Relaxed structures: NiCu6Al

In NiCu6Al, every Cu atom was replaced by Co, Ru or Ag. Each began in the structure of NiCu6Al, and the atoms and the lattice relaxed within its symmetry.

NiCu6Al (P4/mmm), relaxed in PBEsol:
{"group": "P4/mmm", "cell": {"a": 3.59, "c": 7.119}, "sites": [["Al", "1d", 0.5, 0.5, 0.5], ["Cu", "1b", 0, 0, 0.5], ["Cu", "1c", 0.5, 0.5, 0], ["Cu", "4i", 0, 0.5, 0.2442], ["Ni", "1a", 0, 0, 0]]}

NiCu6Al (P4/mmm), relaxed in r2SCAN+rVV10:
{"group": "P4/mmm", "cell": {"a": 3.587, "c": 7.113}, "sites": [["Al", "1d", 0.5, 0.5, 0.5], ["Cu", "1b", 0, 0, 0.5], ["Cu", "1c", 0.5, 0.5, 0], ["Cu", "4i", 0, 0.5, 0.2442], ["Ni", "1a", 0, 0, 0]]}

NiCu6Al (P4/mmm), relaxed in HSE06:
{"group": "P4/mmm", "cell": {"a": 3.636, "c": 7.238}, "sites": [["Al", "1d", 0.5, 0.5, 0.5], ["Cu", "1b", 0, 0, 0.5], ["Cu", "1c", 0.5, 0.5, 0], ["Cu", "4i", 0, 0.5, 0.244], ["Ni", "1a", 0, 0, 0]]}

NiCo6Al (P4/mmm), spin-polarized, relaxed in r2SCAN+rVV10:
{"group": "P4/mmm", "cell": {"a": 3.516, "c": 7.113}, "sites": [["Al", "1d", 0.5, 0.5, 0.5], ["Co", "1b", 0, 0, 0.5], ["Co", "1c", 0.5, 0.5, 0], ["Co", "4i", 0, 0.5, 0.2415], ["Ni", "1a", 0, 0, 0]]}

NiCo6Al (P4/mmm), spin-polarized, relaxed in HSE06:
{"group": "P4/mmm", "cell": {"a": 3.585, "c": 7.324}, "sites": [["Al", "1d", 0.5, 0.5, 0.5], ["Co", "1b", 0, 0, 0.5], ["Co", "1c", 0.5, 0.5, 0], ["Co", "4i", 0, 0.5, 0.2422], ["Ni", "1a", 0, 0, 0]]}

NiRu6Al (P4/mmm), relaxed in PBEsol:
{"group": "P4/mmm", "cell": {"a": 3.68, "c": 7.729}, "sites": [["Al", "1d", 0.5, 0.5, 0.5], ["Ni", "1a", 0, 0, 0], ["Ru", "1b", 0, 0, 0.5], ["Ru", "1c", 0.5, 0.5, 0], ["Ru", "4i", 0, 0.5, 0.242]]}

NiRu6Al (P4/mmm), relaxed in r2SCAN+rVV10:
{"group": "P4/mmm", "cell": {"a": 3.679, "c": 7.766}, "sites": [["Al", "1d", 0.5, 0.5, 0.5], ["Ni", "1a", 0, 0, 0], ["Ru", "1b", 0, 0, 0.5], ["Ru", "1c", 0.5, 0.5, 0], ["Ru", "4i", 0, 0.5, 0.2419]]}

NiRu6Al (P4/mmm), relaxed in HSE06:
{"group": "P4/mmm", "cell": {"a": 3.651, "c": 7.804}, "sites": [["Al", "1d", 0.5, 0.5, 0.5], ["Ni", "1a", 0, 0, 0], ["Ru", "1b", 0, 0, 0.5], ["Ru", "1c", 0.5, 0.5, 0], ["Ru", "4i", 0, 0.5, 0.2417]]}

NiAg6Al (P4/mmm), relaxed in PBEsol:
{"group": "P4/mmm", "cell": {"a": 3.975, "c": 7.898}, "sites": [["Ag", "1b", 0, 0, 0.5], ["Ag", "1c", 0.5, 0.5, 0], ["Ag", "4i", 0, 0.5, 0.2446], ["Al", "1d", 0.5, 0.5, 0.5], ["Ni", "1a", 0, 0, 0]]}

NiAg6Al (P4/mmm), relaxed in r2SCAN+rVV10:
{"group": "P4/mmm", "cell": {"a": 3.99, "c": 7.928}, "sites": [["Ag", "1b", 0, 0, 0.5], ["Ag", "1c", 0.5, 0.5, 0], ["Ag", "4i", 0, 0.5, 0.2443], ["Al", "1d", 0.5, 0.5, 0.5], ["Ni", "1a", 0, 0, 0]]}

NiAg6Al (P4/mmm), relaxed in HSE06:
{"group": "P4/mmm", "cell": {"a": 4.031, "c": 8.046}, "sites": [["Ag", "1b", 0, 0, 0.5], ["Ag", "1c", 0.5, 0.5, 0], ["Ag", "4i", 0, 0.5, 0.2444], ["Al", "1d", 0.5, 0.5, 0.5], ["Ni", "1a", 0, 0, 0]]}

NiRu6Al (P4/mmm), held on the lattice of NiCu6Al, relaxed in r2SCAN:
{"group": "P4/mmm", "cell": {"a": 3.6, "c": 7.142}, "sites": [["Al", "1d", 0.5, 0.5, 0.5], ["Ni", "1a", 0, 0, 0], ["Ru", "1b", 0, 0, 0.5], ["Ru", "1c", 0.5, 0.5, 0], ["Ru", "4i", 0, 0.5, 0.2446]]}

NiRu6Al (P4/mmm), held on the lattice of NiCu6Al, relaxed in PBEsol:
{"group": "P4/mmm", "cell": {"a": 3.59, "c": 7.119}, "sites": [["Al", "1d", 0.5, 0.5, 0.5], ["Ni", "1a", 0, 0, 0], ["Ru", "1b", 0, 0, 0.5], ["Ru", "1c", 0.5, 0.5, 0], ["Ru", "4i", 0, 0.5, 0.2447]]}

NiRu6Al (P4/mmm), held on the lattice of NiCu6Al, relaxed in r2SCAN+rVV10:
{"group": "P4/mmm", "cell": {"a": 3.587, "c": 7.113}, "sites": [["Al", "1d", 0.5, 0.5, 0.5], ["Ni", "1a", 0, 0, 0], ["Ru", "1b", 0, 0, 0.5], ["Ru", "1c", 0.5, 0.5, 0], ["Ru", "4i", 0, 0.5, 0.2446]]}

NiRu6Al (P4/mmm), held on the lattice of NiCu6Al, relaxed in HSE06:
{"group": "P4/mmm", "cell": {"a": 3.636, "c": 7.237}, "sites": [["Al", "1d", 0.5, 0.5, 0.5], ["Ni", "1a", 0, 0, 0], ["Ru", "1b", 0, 0, 0.5], ["Ru", "1c", 0.5, 0.5, 0], ["Ru", "4i", 0, 0.5, 0.2431]]}
